Relaxed structures: MnFe6Co

One point defect at a time was put into MnFe6Co: Mn vacancy; Fe vacancy (site 1 of 4); Co-on-Fe antisite (site 4 of 4). The perfect cell has 32 atoms. Its lattice was held, and the atoms relaxed.

A neutral Mn vacancy in MnFe6Co (Amm2), 32-atom cell, spin-polarized, relaxed in PBEsol:
{"group": "Amm2", "cell": {"a": 7.893, "b": 7.886, "c": 11.137}, "sites": [["Co", "4d", 0, 0.2468, 0.3736], ["Co", "4e", 0.5, 0.2495, 0.6249], ["Fe", "2a", 0, 0, 0.5015], ["Fe", "2a", 0, 0, 0.9968], ["Fe", "2b", 0.5, 0, 0.2506], ["Fe", "2b", 0.5, 0, 0.7509], ["Fe", "4c", 0.243, 0, 0.3714], ["Fe", "4c", 0.2463, 0, 0.1263], ["Fe", "4c", 0.2516, 0, 0.6238], ["Fe", "4c", 0.2523, 0, 0.8759], ["Fe", "4d", 0, 0.241, 0.1292], ["Fe", "4e", 0.5, 0.2492, 0.3762], ["Fe", "8f", 0.2487, 0.25, 0.5], ["Fe", "8f", 0.2498, 0.249, 0.7504], ["Mn", "2a", 0, 0, 0.7486], ["Mn", "2b", 0.5, 0, 0], ["Mn", "2b", 0.5, 0, 0.4982]]}

A neutral Fe vacancy (site 1 of 4) in MnFe6Co (Amm2), 32-atom cell, spin-polarized, relaxed in PBEsol:
31
Lattice="-3.9428 0 5.5683 -3.9428 0 -5.5683 0 -7.8932 0" pbc="T T T"
Fe -3.943 -7.847 -5.53
Mn -3.943 -4.01 -5.537
Fe -3.943 -1.977 -4.175
Mn -3.943 -7.831 -2.838
Fe -5.858 -5.925 -2.822
Fe -2.028 -5.925 -2.822
Fe -3.943 -4.005 -2.812
Fe -5.912 -1.967 -2.776
Fe -1.973 -1.967 -2.776
Co -5.912 -7.877 -1.391
Co -1.973 -7.877 -1.391
Fe -3.943 -5.924 -1.355
Fe -5.913 -3.961 -1.389
Fe -1.973 -3.961 -1.389
Fe -3.943 -1.967 -1.408
Fe -5.973 -5.911 0.038
Fe -1.912 -5.911 0.038
Mn -3.943 -3.936 -0.024
Fe -5.916 -1.979 -0.007
Fe -1.97 -1.979 -0.007
Fe -3.943 -0.003 0.005
Fe -3.943 -5.913 1.391
Co -5.898 -3.936 1.398
Co -1.987 -3.936 1.398
Fe -3.943 -1.979 1.391
Fe -5.901 -0.011 1.392
Fe -1.985 -0.011 1.392
Fe -3.943 -3.943 2.801
Mn -3.943 -0.008 2.78
Fe -3.943 -5.932 4.138
Fe -3.943 -1.965 4.189

A neutral Co-on-Fe antisite (site 4 of 4) in MnFe6Co (Amm2), 32-atom cell, spin-polarized, relaxed in PBEsol:
32
Lattice="-3.9428 0 5.5683 -3.9428 0 -5.5683 0 -7.8932 0" pbc="T T T"
Co -3.943 0 -5.555
Fe -3.943 -5.915 -4.177
Fe -3.943 -1.978 -4.177
Fe -1.972 -5.927 -2.785
Fe -3.943 -3.947 -2.773
Fe -1.972 -1.966 -2.785
Mn -3.943 0 -2.79
Fe -3.943 -5.924 -1.391
Fe -5.916 -3.947 -1.39
Fe -1.97 -3.947 -1.39
Fe -3.943 -1.969 -1.391
Co -5.91 0 -1.394
Co -1.975 0 -1.394
Fe -5.914 -5.913 -0.003
Fe -1.971 -5.913 -0.003
Mn -3.943 -3.947 -0.011
Fe -5.914 -1.98 -0.003
Fe -1.971 -1.98 -0.003
Fe -3.943 0 0.011
Fe -3.943 -5.917 1.393
Co -5.915 -3.947 1.394
Co -1.971 -3.947 1.394
Fe -3.943 -1.976 1.393
Fe -5.919 0 1.387
Fe -1.966 0 1.387
Fe -1.971 -5.927 2.783
Fe -3.943 -3.947 2.788
Fe -1.971 -1.966 2.783
Mn -3.943 0 2.783
Fe -3.943 -5.928 4.18
Fe -3.943 -1.965 4.18
Mn -3.943 -3.947 5.556
